Relaxed structures: W2GeSi3

A uniaxial stress strained W2GeSi3 along [100]. Positive strain is tensile. Indices refer to the conventional cell of the ordered crystal (Amm2). On the tetragonal axes of the simpler crystal in which Si and Ge aren't told apart, [100] is of the type <110>. The atoms and the rest of the lattice relaxed, so that the only stress is the imposed one.

W2GeSi3 (Amm2), -2% uniaxial strain along [100], relaxed in PBE (VASP):
{"group": "Amm2", "cell": {"a": 4.515, "b": 4.62, "c": 8.005}, "sites": [["Ge", "2b", 0.5, 0, 0.1671], ["Si", "2a", 0, 0, 0.3375], ["Si", "2a", 0, 0, 0.6646], ["Si", "2b", 0.5, 0, 0.8346], ["W", "2a", 0, 0, 0.9949], ["W", "2b", 0.5, 0, 0.5013]]}

W2GeSi3 (Amm2), -1% uniaxial strain along [100], relaxed in PBE (VASP):
{"group": "Amm2", "cell": {"a": 4.561, "b": 4.616, "c": 7.987}, "sites": [["Ge", "2b", 0.5, 0, 0.167], ["Si", "2a", 0, 0, 0.3375], ["Si", "2a", 0, 0, 0.6644], ["Si", "2b", 0.5, 0, 0.8348], ["W", "2a", 0, 0, 0.9952], ["W", "2b", 0.5, 0, 0.5011]]}

W2GeSi3 (Amm2), +1% uniaxial strain along [100], relaxed in PBE (VASP):
{"group": "Amm2", "cell": {"a": 4.653, "b": 4.607, "c": 7.957}, "sites": [["Ge", "2b", 0.5, 0, 0.1666], ["Si", "2a", 0, 0, 0.3375], ["Si", "2a", 0, 0, 0.6641], ["Si", "2b", 0.5, 0, 0.8352], ["W", "2a", 0, 0, 0.9959], ["W", "2b", 0.5, 0, 0.5007]]}

W2GeSi3 (Amm2), +2% uniaxial strain along [100], relaxed in PBE (VASP):
{"group": "Amm2", "cell": {"a": 4.699, "b": 4.602, "c": 7.945}, "sites": [["Ge", "2b", 0.5, 0, 0.1665], ["Si", "2a", 0, 0, 0.3375], ["Si", "2a", 0, 0, 0.664], ["Si", "2b", 0.5, 0, 0.8353], ["W", "2a", 0, 0, 0.9962], ["W", "2b", 0.5, 0, 0.5006]]}

W2GeSi3 (Amm2), +2% uniaxial strain along [100], other dimensions held, relaxed in PBE (VASP):
{"group": "Amm2", "cell": {"a": 4.699, "b": 4.611, "c": 7.971}, "sites": [["Ge", "2b", 0.5, 0, 0.1665], ["Si", "2a", 0, 0, 0.3376], ["Si", "2a", 0, 0, 0.6639], ["Si", "2b", 0.5, 0, 0.8354], ["W", "2a", 0, 0, 0.996], ["W", "2b", 0.5, 0, 0.5006]]}
